Relaxed structures: LiAlO2

Shear strain was applied to LiAlO2 between [0001] and [1-100]. The strain is the decrease of the right angle between them, in hundredths of a radian. Indices refer to the conventional cell of the ordered crystal (R-3m). On the cubic axes of the simpler crystal in which Li and Al aren't told apart, [0001] is of the type <111> and [1-100] is of the type <211>. Only the atoms relaxed in the strained cells.

LiAlO2 (R-3m), relaxed in PBE+D3 (CP2K):
{"group": "R-3m", "cell": {"a": 2.797, "c": 14.131}, "sites": [["Al", "3b", 0, 0, 0.5], ["Li", "3a", 0, 0, 0], ["O", "6c", 0, 0, 0.2393]]}

LiAlO2 (R-3m), +1.12% shear strain between [0001] and [1-100], relaxed in PBEsol (Quantum ESPRESSO):
{"group": "C2/m", "cell": {"a": 4.859, "b": 2.805, "c": 4.985, "beta": 108.32}, "sites": [["Al", "2d", 0, 0.5, 0.5], ["Li", "2a", 0, 0, 0], ["O", "4i", 0.237, 0, 0.7166]]}

LiAlO2 (R-3m), +1.12% shear strain between [0001] and [1-100], relaxed in PBE+D3 (CP2K):
{"group": "C2/m", "cell": {"a": 4.845, "b": 2.797, "c": 4.962, "beta": 108.35}, "sites": [["Al", "2d", 0, 0.5, 0.5], ["Li", "2a", 0, 0, 0], ["O", "4i", 0.2376, 0, 0.7179]]}

LiAlO2 (R-3m), +2.25% shear strain between [0001] and [1-100], relaxed in PBEsol (Quantum ESPRESSO):
{"group": "C2/m", "cell": {"a": 4.859, "b": 2.805, "c": 4.968, "beta": 107.74}, "sites": [["Al", "2d", 0, 0.5, 0.5], ["Li", "2a", 0, 0, 0], ["O", "4i", 0.2352, 0, 0.7165]]}

LiAlO2 (R-3m), +2.25% shear strain between [0001] and [1-100], relaxed in PBE+D3 (CP2K):
{"group": "C2/m", "cell": {"a": 4.845, "b": 2.797, "c": 4.945, "beta": 107.77}, "sites": [["Al", "2d", 0, 0.5, 0.5], ["Li", "2a", 0, 0, 0], ["O", "4i", 0.2358, 0, 0.7179]]}

LiAlO2 (R-3m), +3.38% shear strain between [0001] and [1-100], relaxed in PBEsol (Quantum ESPRESSO):
{"group": "C2/m", "cell": {"a": 4.86, "b": 2.805, "c": 4.951, "beta": 107.15}, "sites": [["Al", "2d", 0, 0.5, 0.5], ["Li", "2a", 0, 0, 0], ["O", "4i", 0.2333, 0, 0.7165]]}

LiAlO2 (R-3m), +3.38% shear strain between [0001] and [1-100], relaxed in PBE+D3 (CP2K):
{"group": "C2/m", "cell": {"a": 4.846, "b": 2.797, "c": 4.928, "beta": 107.18}, "sites": [["Al", "2d", 0, 0.5, 0.5], ["Li", "2a", 0, 0, 0], ["O", "4i", 0.2339, 0, 0.7179]]}
